Relaxed structures from a DFT study of H on Se's site in As2Se3 (C2/m)

They can include metastable forms and reference structures, such as a clean host or a free molecule. Learned potentials proposed many of the starting structures, and made any amorphous part.

A periodic cell (20 As, 1 H and 29 Se atoms, charge +1), relaxed in HSE06:
50
Lattice="-0.8078 0 9.4708 6.8407 -9.333 0.0162 6.8407 9.333 0.0162" pbc="T T T"
Se 5.016 -1.86 0.224
Se 5.019 1.866 0.221
Se 5.021 -5.574 0.29
Se 11.865 -0.002 0.27
Se 5.021 5.574 0.286
As 2.686 -1.842 1.171
As 2.69 1.842 1.177
As 9.551 -0.001 1.298
As 9.606 -3.736 1.431
As 9.607 3.736 1.432
Se 7.099 -7.472 2.74
Se 7.152 -0.002 2.72
Se 7.095 7.47 2.739
Se 7.141 -3.75 2.757
Se 7.138 3.748 2.754
Se 3.481 -3.689 3.185
Se 10.319 -1.897 3.217
Se 10.318 1.897 3.218
Se 3.484 3.687 3.182
H 2.477 -0.004 3.406
As 8.116 -5.632 4.096
As 8.088 -1.875 4.085
As 1.093 -0.001 4.096
As 8.085 1.872 4.083
As 8.111 5.63 4.093
As 4.795 -5.609 5.406
As 4.795 5.61 5.406
As 4.911 -1.867 5.457
As 11.641 0 5.458
As 4.911 1.865 5.456
Se 2.655 -1.842 6.213
Se 2.655 1.839 6.208
Se 9.423 -3.748 6.296
Se 9.419 0.002 6.323
Se 9.424 3.749 6.302
Se 5.77 -7.452 6.754
Se 5.798 -3.742 6.804
Se 5.838 -0.001 6.836
Se 5.794 3.74 6.806
Se 5.767 7.452 6.756
As 3.368 -0.003 8.064
As 3.39 -3.75 8.158
As 10.169 -1.863 8.192
As 10.17 1.86 8.194
As 3.391 3.744 8.159
Se 1.04 -0.001 9.041
Se 7.888 -5.703 9.267
Se 7.893 -1.884 9.256
Se 7.895 1.881 9.256
Se 7.889 5.697 9.262

A periodic cell (20 As, 1 H and 29 Se atoms, charge -1), relaxed in HSE06:
50
Lattice="-0.8078 0 9.4708 6.8407 -9.333 0.0162 6.8407 9.333 0.0162" pbc="T T T"
Se 5.126 -1.979 0.22
Se 5.131 1.963 0.225
Se 4.922 -5.634 0.331
Se 11.721 -0.011 0.318
Se 4.92 5.616 0.328
As 2.835 -1.887 1.176
As 2.842 1.876 1.185
As 9.437 -3.861 1.308
As 9.44 3.844 1.311
As 9.503 -0.011 1.448
Se 7.088 -7.533 2.776
Se 7.057 -3.789 2.806
Se 7.092 -0.011 2.843
Se 7.055 3.767 2.803
Se 7.085 7.511 2.775
Se 10.261 -1.863 3.141
Se 10.261 1.843 3.142
Se 3.422 -3.716 3.168
Se 3.424 3.693 3.166
H 2.426 -0.013 3.607
As 8.041 -5.667 4.071
As 8.105 -1.923 4.14
As 8.103 1.902 4.138
As 8.038 5.646 4.069
As 1.02 -0.011 4.239
As 4.806 -1.271 4.971
As 4.804 1.25 4.972
As 4.958 -5.674 5.527
As 11.666 -0.009 5.495
As 4.958 5.654 5.527
Se 2.76 -1.79 6.129
Se 2.757 1.766 6.128
Se 9.516 -3.711 6.181
Se 9.516 3.691 6.185
Se 9.375 -0.008 6.294
Se 6.003 -0.01 6.606
Se 5.767 -7.569 6.857
Se 5.763 7.549 6.858
Se 5.853 -3.988 7.015
Se 5.851 3.965 7.013
As 3.277 -0.013 7.811
As 3.692 -3.796 8.16
As 10.018 -1.877 8.193
As 10.017 1.859 8.193
As 3.693 3.774 8.161
Se 1.138 -0.012 8.934
Se 7.785 -1.949 9.205
Se 7.786 1.929 9.204
Se 7.816 -5.781 9.338
Se 7.818 5.759 9.338

A periodic cell (20 As, 1 H and 29 Se atoms, charge +1), relaxed in DD-RSH-CAM:
50
Lattice="-0.8078 0 9.4708 6.8407 -9.333 0.0162 6.8407 9.333 0.0162" pbc="T T T"
Se 5.024 -1.86 0.217
Se 5.027 1.866 0.215
Se 5.032 -5.572 0.288
Se 11.869 -0.002 0.258
Se 5.031 5.572 0.284
As 2.682 -1.835 1.173
As 2.685 1.835 1.178
As 9.545 -0.001 1.306
As 9.601 -3.741 1.433
As 9.603 3.74 1.435
Se 7.108 -7.476 2.74
Se 7.161 -0.002 2.727
Se 7.103 7.474 2.739
Se 7.153 -3.752 2.76
Se 7.15 3.75 2.758
Se 3.493 -3.688 3.189
Se 10.332 -1.898 3.224
Se 10.33 1.897 3.226
Se 3.496 3.686 3.186
H 2.474 -0.003 3.408
As 8.124 -5.637 4.109
As 8.097 -1.874 4.1
As 1.103 -0.001 4.11
As 8.094 1.871 4.099
As 8.118 5.636 4.106
As 4.786 -5.616 5.386
As 4.915 -1.87 5.441
As 11.635 0 5.448
As 4.915 1.867 5.44
As 4.786 5.617 5.387
Se 2.654 -1.843 6.205
Se 2.654 1.84 6.2
Se 9.414 -3.753 6.289
Se 9.407 0.002 6.32
Se 9.415 3.754 6.295
Se 5.758 -7.451 6.755
Se 5.785 -3.747 6.802
Se 5.83 -0.002 6.835
Se 5.782 3.745 6.804
Se 5.757 7.452 6.756
As 3.37 -0.003 8.057
As 3.389 -3.752 8.16
As 10.17 -1.869 8.191
As 10.171 1.867 8.193
As 3.39 3.747 8.16
Se 1.028 -0.001 9.037
Se 7.877 -5.699 9.272
Se 7.885 -1.882 9.266
Se 7.886 1.879 9.266
Se 7.878 5.694 9.267

A periodic cell (20 As, 1 H and 29 Se atoms, charge -1), relaxed in DD-RSH-CAM:
50
Lattice="-0.8078 0 9.4708 6.8407 -9.333 0.0162 6.8407 9.333 0.0162" pbc="T T T"
Se 5.093 -1.94 0.212
Se 5.097 1.928 0.212
Se 4.944 -5.621 0.307
Se 11.759 -0.012 0.313
Se 4.943 5.603 0.304
As 2.786 -1.886 1.179
As 2.791 1.867 1.185
As 9.467 -3.834 1.329
As 9.469 3.817 1.331
As 9.495 -0.011 1.408
Se 7.108 -7.527 2.76
Se 7.087 -3.781 2.805
Se 7.114 -0.012 2.833
Se 7.085 3.76 2.8
Se 7.105 7.506 2.759
Se 3.453 -3.717 3.164
Se 10.284 -1.881 3.161
Se 10.282 1.863 3.163
Se 3.456 3.698 3.159
H 2.419 -0.014 3.587
As 8.071 -5.666 4.075
As 8.113 1.894 4.149
As 8.066 5.644 4.072
As 8.117 -1.916 4.153
As 1.018 -0.011 4.239
As 4.795 -1.281 5.002
As 4.793 1.261 5.002
As 4.949 -5.661 5.511
As 11.645 -0.01 5.473
As 4.946 5.642 5.509
Se 2.737 -1.795 6.142
Se 2.734 1.772 6.139
Se 9.502 -3.744 6.202
Se 9.505 3.726 6.208
Se 9.357 -0.007 6.278
Se 5.971 -0.01 6.663
Se 5.76 -7.564 6.844
Se 5.758 7.543 6.845
Se 5.829 -3.971 6.989
Se 5.827 3.951 6.986
As 3.328 -0.014 7.917
As 3.634 -3.779 8.111
As 3.636 3.757 8.111
As 10.054 -1.884 8.201
As 10.055 1.863 8.202
Se 1.117 -0.012 8.954
Se 7.779 -1.92 9.22
Se 7.781 1.902 9.218
Se 7.817 -5.763 9.324
Se 7.819 5.74 9.317

A periodic cell (20 As and 30 Se atoms), relaxed in HSE06:
50
Lattice="-0.8078 0 9.4708 6.8407 -9.333 0.0162 6.8407 9.333 0.0162" pbc="T T T"
Se 5.04 -5.601 0.298
Se 5.064 -1.865 0.272
Se 11.871 0.002 0.345
Se 5.064 1.869 0.273
Se 5.039 5.605 0.297
As 9.591 -3.707 1.315
As 2.756 -1.88 1.304
As 9.61 0.003 1.342
As 2.757 1.885 1.307
As 9.593 3.712 1.315
Se 7.156 -7.462 2.732
Se 7.126 -3.729 2.737
Se 7.096 0.002 2.742
Se 7.126 3.731 2.737
Se 7.158 7.463 2.73
Se 10.299 -1.847 3.211
Se 10.3 1.848 3.21
Se 3.485 -3.757 3.253
Se 3.499 0 3.287
Se 3.485 3.756 3.251
As 8.096 -5.594 4.087
As 8.071 -1.858 4.072
As 1.26 0.001 4.077
As 8.071 1.86 4.073
As 8.096 5.595 4.087
As 4.822 -5.598 5.427
As 4.753 -1.87 5.368
As 4.752 1.87 5.368
As 4.823 5.599 5.428
As 11.69 0 5.47
Se 9.447 -3.72 6.343
Se 2.573 -1.877 6.321
Se 9.463 0.002 6.326
Se 2.571 1.879 6.319
Se 9.447 3.722 6.343
Se 5.771 -3.729 6.744
Se 5.746 0.001 6.699
Se 5.77 3.729 6.744
Se 5.805 -7.465 6.791
Se 5.805 7.466 6.792
As 3.383 -3.728 8.154
As 10.208 -1.876 8.188
As 3.399 -0.002 8.182
As 10.209 1.873 8.188
As 3.383 3.726 8.154
Se 7.922 -5.633 9.235
Se 7.915 -1.889 9.21
Se 7.917 1.888 9.21
Se 7.924 5.632 9.234
Se 1.088 -0.002 9.252
